Computed properties of PbZn3SSe3 (Cm)

This crystal was modelled from HgZn3SSe3 (Cm; itself made from ZnSe by substitution) by replacing Hg by Pb.

We optimised the atoms and lattice with plane-wave HSE06 in our DFT code, keeping the symmetry. For comparison we relaxed it with r2SCAN (our DFT code) and the hybrid r2SCAN50+SOC (our DFT code).

Computing times, on virtual CPUs of a shared AMD EPYC server
Method | k-points | One run
HSE06 (our DFT code) | 4×4×3 | 81 s on 2 CPUs
r2SCAN (our DFT code) | 7×7×4 | 2.5 min on 1 CPU
GLLB-SC (GPAW) | 7×7×4 | not given
TASK (GPAW) | 7×7×4 | not given
r2SCAN50+SOC (our DFT code) | 4×4×3 | 7.7 min on 16 CPUs
One run is the wall time to compute the 8-atom cell from scratch, at fixed geometry with those k-points, plus any analysis of its bands, orbitals and charges, which differs between methods. Semilocal runs correct the energies, forces and stresses of HSE06 (our DFT code) and r2SCAN50+SOC (our DFT code) for a coarse k-mesh, and a single run's time leaves them out.

The r2SCAN50+SOC k-mesh misses a band edge, which was reached by a step of 0.35 eV along the r2SCAN bands. The formation energy's elemental references include the S8 molecule. r2SCAN50 is a global hybrid on r2SCAN. r2SCAN50 typically makes a semiconductor's gap 2.2 eV too wide. The HSE06 k-mesh is coarse, which can put its gap about 0.05 eV off.

{"space_group": "Cm (No. 8)", "abc_angstrom": [14.375, 4.035, 7.241], "angles": [90, 107.02, 90], "sites": [["S", "2a", 0.1737, 0, 0.1247], ["Zn", "2a", 0.0077, 0, 0.9856], ["Zn", "2a", 0.4956, 0, 0.4604], ["Zn", "2a", 0.7425, 0, 0.2645], ["Se", "2a", 0.4644, 0, 0.7812], ["Se", "2a", 0.9228, 0, 0.2674], ["Se", "2a", 0.6781, 0, 0.5494], ["Pb", "2a", 0.2652, 0, 0.8169]]}

Property | HSE06 | r2SCAN | r2SCAN50+SOC
Band gap (eV) | 1.69 | 1.31 | 3.71
Formation energy (eV/atom) | −0.706 | −0.713 | n/a
Volume per atom (Å³) | 25.10 | 24.63 | 24.41
Harmonic-mean electron mass (m_e) | n/a | 0.271 | n/a
Harmonic-mean hole mass (m_e) | n/a | 0.69 | n/a

In HSE06 the gap is indirect. Local-orbital LDA in the program SIESTA disagrees on the formation energy, giving −0.498 eV/atom.

At 0 K, HSE06 finds no imaginary vibration at the zone centre.